Relaxed structures: BiSe

Biaxial strain was applied to BiSe in the (0001) plane. Positive strain is tensile. The atoms and the rest of the lattice relaxed, so that the only stress is the imposed one.

BiSe (P-3m1), -1% biaxial strain in the (0001) plane, relaxed in r2SCAN+D3(BJ) (VASP):
{"group": "P-3m1", "cell": {"a": 4.172, "c": 23.687}, "sites": [["Bi", "2c", 0, 0, 0.1228], ["Bi", "2d", "1/3", "2/3", 0.2837], ["Bi", "2d", "1/3", "2/3", 0.5374], ["Se", "2c", 0, 0, 0.3497], ["Se", "2d", "1/3", "2/3", 0.0584], ["Se", "2d", "1/3", "2/3", 0.7958]]}

BiSe (P-3m1), -1% biaxial strain in the (0001) plane, relaxed in PBE+D3(BJ) (VASP):
{"group": "P-3m1", "cell": {"a": 4.179, "c": 22.904}, "sites": [["Bi", "2c", 0, 0, 0.121], ["Bi", "2d", "1/3", "2/3", 0.2861], ["Bi", "2d", "1/3", "2/3", 0.5394], ["Se", "2c", 0, 0, 0.3553], ["Se", "2d", "1/3", "2/3", 0.0537], ["Se", "2d", "1/3", "2/3", 0.7953]]}

BiSe (P-3m1), -0.5% biaxial strain in the (0001) plane, relaxed in r2SCAN+D3(BJ) (VASP):
{"group": "P-3m1", "cell": {"a": 4.193, "c": 23.531}, "sites": [["Bi", "2c", 0, 0, 0.1227], ["Bi", "2d", "1/3", "2/3", 0.284], ["Bi", "2d", "1/3", "2/3", 0.5374], ["Se", "2c", 0, 0, 0.3499], ["Se", "2d", "1/3", "2/3", 0.0584], ["Se", "2d", "1/3", "2/3", 0.7956]]}

BiSe (P-3m1), -0.5% biaxial strain in the (0001) plane, relaxed in PBE+D3(BJ) (VASP):
{"group": "P-3m1", "cell": {"a": 4.2, "c": 22.773}, "sites": [["Bi", "2c", 0, 0, 0.1209], ["Bi", "2d", "1/3", "2/3", 0.286], ["Bi", "2d", "1/3", "2/3", 0.5394], ["Se", "2c", 0, 0, 0.3552], ["Se", "2d", "1/3", "2/3", 0.0537], ["Se", "2d", "1/3", "2/3", 0.7954]]}

BiSe (P-3m1), +0.5% biaxial strain in the (0001) plane, relaxed in r2SCAN+D3(BJ) (VASP):
{"group": "P-3m1", "cell": {"a": 4.235, "c": 23.224}, "sites": [["Bi", "2c", 0, 0, 0.1226], ["Bi", "2d", "1/3", "2/3", 0.2844], ["Bi", "2d", "1/3", "2/3", 0.5375], ["Se", "2c", 0, 0, 0.3503], ["Se", "2d", "1/3", "2/3", 0.0584], ["Se", "2d", "1/3", "2/3", 0.7954]]}

BiSe (P-3m1), +1% biaxial strain in the (0001) plane, relaxed in r2SCAN+D3(BJ) (VASP):
{"group": "P-3m1", "cell": {"a": 4.256, "c": 23.076}, "sites": [["Bi", "2c", 0, 0, 0.1225], ["Bi", "2d", "1/3", "2/3", 0.2845], ["Bi", "2d", "1/3", "2/3", 0.5375], ["Se", "2c", 0, 0, 0.3504], ["Se", "2d", "1/3", "2/3", 0.0584], ["Se", "2d", "1/3", "2/3", 0.7953]]}

BiSe (P-3m1), +1% biaxial strain in the (0001) plane, other dimensions held, relaxed in r2SCAN+D3(BJ) (VASP):
{"group": "P-3m1", "cell": {"a": 4.256, "c": 23.371}, "sites": [["Bi", "2c", 0, 0, 0.1233], ["Bi", "2d", "1/3", "2/3", 0.2842], ["Bi", "2d", "1/3", "2/3", 0.5371], ["Se", "2c", 0, 0, 0.3494], ["Se", "2d", "1/3", "2/3", 0.0599], ["Se", "2d", "1/3", "2/3", 0.7951]]}

BiSe (P-3m1), +1% biaxial strain in the (0001) plane, other dimensions held, relaxed in PBE+D3(BJ) (VASP):
{"group": "P-3m1", "cell": {"a": 4.263, "c": 22.655}, "sites": [["Bi", "2c", 0, 0, 0.1213], ["Bi", "2d", "1/3", "2/3", 0.286], ["Bi", "2d", "1/3", "2/3", 0.539], ["Se", "2c", 0, 0, 0.3543], ["Se", "2d", "1/3", "2/3", 0.0551], ["Se", "2d", "1/3", "2/3", 0.795]]}
